Computed properties of Na4Ni3Pd3 (Cm)

Na4Ni3Pd3 was modelled from Sr2Pd3 (Immm) by replacing Sr by Na, then replacing 50% of the Pd by Ni in an ordered pattern.

Method
We optimised the atoms and lattice with plane-wave PBEsol in our DFT code, keeping the symmetry. For comparison we relaxed it with the hybrid HSE06 (our DFT code) and the machine-learned potential PET-OMat-S.

Computing times, on virtual CPUs of a shared AMD EPYC server
Method | k-points | One run
PBEsol (our DFT code) | 6×6×5 | 2.6 min on 1 CPU
r2SCAN (our DFT code) | 6×6×5 | 3.6 min on 2 CPUs
HSE06 (our DFT code) | 6×6×5 | 5.3 min on 12 CPUs
HISS (our DFT code) | 6×6×5 | 6.7 min on 12 CPUs
PET-OMat-S | n/a | under 1 s on 1 CPU
PBEsol+DMFT (w2dynamics) | 6×6×6 | not given
One run is the wall time to compute the 10-atom cell from scratch, at fixed geometry with those k-points, plus any analysis of its bands, orbitals and charges, which differs between methods. DMFT's k-points and times are for primitive cells, which can have fewer atoms, and one run covers its bands and all the iterations of its loop.

HSE06 tends to make a metal's bands too wide and its moments too large, so a GGA is often nearer to measurement. Bulk Na4Ni3Pd3 was computed with parallel spins. At its relaxed geometry under PBEsol, the lower of two antiparallel starts ends within 15 meV per magnetic atom, so the true order is left open.

Structure
The crystal is monoclinic (Cm). Its primitive cell in POSCAR format:
Na4Ni3Pd3
1.0
-2.0275 2.5133 4.5416
2.0275 -2.5133 4.5416
4.055 5.0266 0
Na Ni Pd
4 3 3
Direct
0.2925 0.297 0
0.795 0.7927 0.499
0.703 0.7075 0
0.2073 0.205 0.499
0.7475 0.2525 0.2412
0.2419 0.7581 0.7482
0.8783 0.1217 0.8779
0.1235 0.8765 0.1241
0.6375 0.3625 0.6368
0.3734 0.6266 0.3739

Properties
Property | Method and value
Formation energy (eV/atom) | PBEsol gives 0.261, PET-OMat-S gives 0.151
Spin moment per atom (μB) | PBEsol gives 0.16, HSE06 gives 0.31
Volume per atom (Å³) | PBEsol gives 18.51, PET-OMat-S gives 19.25
Bulk modulus (GPa) | PBEsol gives 57, PET-OMat-S gives 50

It has no band gap in PBEsol, and the states at the Fermi level are mainly Ni d and Pd d. It has none in HSE06 either. Local-orbital PBEsol in the program CP2K has no result, as it failed a test of convergence. Dynamical mean-field theory (PBEsol+DMFT in w2dynamics; U = 8.5 eV and J = 0.93 eV on Ni d; U = 5.1 eV and J = 0.7 eV on Pd d) describes the paramagnet at 600 K. Such results depend on U and J. The paramagnet is a bad metal, in which d electrons of Ni scatter too strongly to form quasiparticles, so it has no mass enhancement. It has unscreened d moments of up to 0.9 μB.

Stability
At 0 K, PBEsol finds no imaginary vibration at the zone centre. In PBEsol it is unstable against its elements.